Relaxed structures: V2PdAuS4

In V2PdAuS4, one V atom in 8 was replaced by Sn or Ta. All runs used one cell of 32 atoms, in which the atoms and the lattice relaxed.

V2PdAuS4 (P-3m1), relaxed in PBEsol:
{"group": "P-3m1", "cell": {"a": 3.107, "c": 14.991}, "sites": [["Au", "1b", 0, 0, 0.5], ["Pd", "1a", 0, 0, 0], ["S", "2c", 0, 0, 0.151], ["S", "2c", 0, 0, 0.3445], ["V", "2d", "1/3", "2/3", 0.2483]]}

Sn substituting for V in V2PdAuS4 (P-3m1), 1 in 8, spin-polarized, relaxed in PBEsol:
{"group": "P3m1", "cell": {"a": 6.393, "c": 14.969}, "sites": [["Au", "1c", "2/3", "1/3", 0.4993], ["Au", "3d", 0.17, 0.34, 0.5035], ["Pd", "1c", "2/3", "1/3", 0.0007], ["Pd", "3d", 0.1822, 0.3645, 0.9974], ["S", "1c", "2/3", "1/3", 0.1532], ["S", "1c", "2/3", "1/3", 0.3421], ["S", "1c", "2/3", "1/3", 0.6559], ["S", "1c", "2/3", "1/3", 0.8486], ["S", "3d", 0.1663, 0.3325, 0.6577], ["S", "3d", 0.1674, 0.3348, 0.8465], ["S", "3d", 0.1778, 0.3555, 0.3494], ["S", "3d", 0.1802, 0.3605, 0.1466], ["Sn", "1a", 0, 0, 0.2465], ["V", "1b", "1/3", "2/3", 0.7509], ["V", "3d", 0.0079, 0.5039, 0.2484], ["V", "3d", 0.3355, 0.1678, 0.7515]]}

Sn substituting for V in V2PdAuS4 (P-3m1), 1 in 8, spin-polarized, relaxed in r2SCAN (doubtful):
{"group": "P3m1", "cell": {"a": 6.58, "c": 14.985}, "sites": [["Au", "1c", "2/3", "1/3", 0.4991], ["Au", "3d", 0.1698, 0.3396, 0.5036], ["Pd", "1c", "2/3", "1/3", 0.001], ["Pd", "3d", 0.184, 0.368, 0.9975], ["S", "1c", "2/3", "1/3", 0.1548], ["S", "1c", "2/3", "1/3", 0.342], ["S", "1c", "2/3", "1/3", 0.6557], ["S", "1c", "2/3", "1/3", 0.8473], ["S", "3d", 0.1654, 0.3309, 0.6576], ["S", "3d", 0.1665, 0.3331, 0.8454], ["S", "3d", 0.1755, 0.351, 0.3492], ["S", "3d", 0.1788, 0.3575, 0.1478], ["Sn", "1a", 0, 0, 0.2454], ["V", "1b", "1/3", "2/3", 0.7505], ["V", "3d", 0.011, 0.5055, 0.249], ["V", "3d", 0.3367, 0.1683, 0.7513]]}

Ta substituting for V in V2PdAuS4 (P-3m1), 1 in 8, relaxed in PBEsol:
{"group": "P3m1", "cell": {"a": 6.257, "c": 15.045}, "sites": [["Au", "1c", "2/3", "1/3", 0.4994], ["Au", "3d", 0.1681, 0.3361, 0.5023], ["Pd", "1c", "2/3", "1/3", 0.0004], ["Pd", "3d", 0.1727, 0.3454, 0.9978], ["S", "1c", "2/3", "1/3", 0.1521], ["S", "1c", "2/3", "1/3", 0.3436], ["S", "1c", "2/3", "1/3", 0.6552], ["S", "1c", "2/3", "1/3", 0.8493], ["S", "3d", 0.1663, 0.3326, 0.6566], ["S", "3d", 0.1669, 0.3338, 0.8477], ["S", "3d", 0.1716, 0.3431, 0.3476], ["S", "3d", 0.1725, 0.345, 0.1481], ["Ta", "1a", 0, 0, 0.2476], ["V", "1b", "1/3", "2/3", 0.7513], ["V", "3d", 0.0034, 0.5017, 0.2486], ["V", "3d", 0.3356, 0.1678, 0.7517]]}

Ta substituting for V in V2PdAuS4 (P-3m1), 1 in 8, relaxed in r2SCAN:
{"group": "P3m1", "cell": {"a": 6.393, "c": 15.064}, "sites": [["Au", "1c", "2/3", "1/3", 0.4998], ["Au", "3d", 0.1681, 0.3361, 0.5021], ["Pd", "1c", "2/3", "1/3", 0.0002], ["Pd", "3d", 0.174, 0.348, 0.9978], ["S", "1c", "2/3", "1/3", 0.153], ["S", "1c", "2/3", "1/3", 0.344], ["S", "1c", "2/3", "1/3", 0.6557], ["S", "1c", "2/3", "1/3", 0.8479], ["S", "3d", 0.1664, 0.3327, 0.6567], ["S", "3d", 0.1672, 0.3343, 0.8466], ["S", "3d", 0.1709, 0.3419, 0.347], ["S", "3d", 0.1722, 0.3444, 0.1496], ["Ta", "1a", 0, 0, 0.2477], ["V", "1b", "1/3", "2/3", 0.7509], ["V", "3d", 0.0012, 0.5006, 0.2489], ["V", "3d", 0.3351, 0.1676, 0.7515]]}

Ta substituting for V in V2PdAuS4 (P-3m1), 1 in 8, relaxed in HSE06:
{"group": "P3m1", "cell": {"a": 6.344, "c": 15.007}, "sites": [["Au", "1c", "2/3", "1/3", 0.4996], ["Au", "3d", 0.1684, 0.3368, 0.5023], ["Pd", "1c", "2/3", "1/3", 0.0002], ["Pd", "3d", 0.1724, 0.3449, 0.9977], ["S", "1c", "2/3", "1/3", 0.1533], ["S", "1c", "2/3", "1/3", 0.3431], ["S", "1c", "2/3", "1/3", 0.656], ["S", "1c", "2/3", "1/3", 0.8479], ["S", "3d", 0.1664, 0.3327, 0.6575], ["S", "3d", 0.167, 0.3339, 0.8463], ["S", "3d", 0.1715, 0.3431, 0.3467], ["S", "3d", 0.1727, 0.3454, 0.1495], ["Ta", "1a", 0, 0, 0.2475], ["V", "1b", "1/3", "2/3", 0.7514], ["V", "3d", 0.0014, 0.5007, 0.2486], ["V", "3d", 0.3361, 0.1681, 0.7517]]}
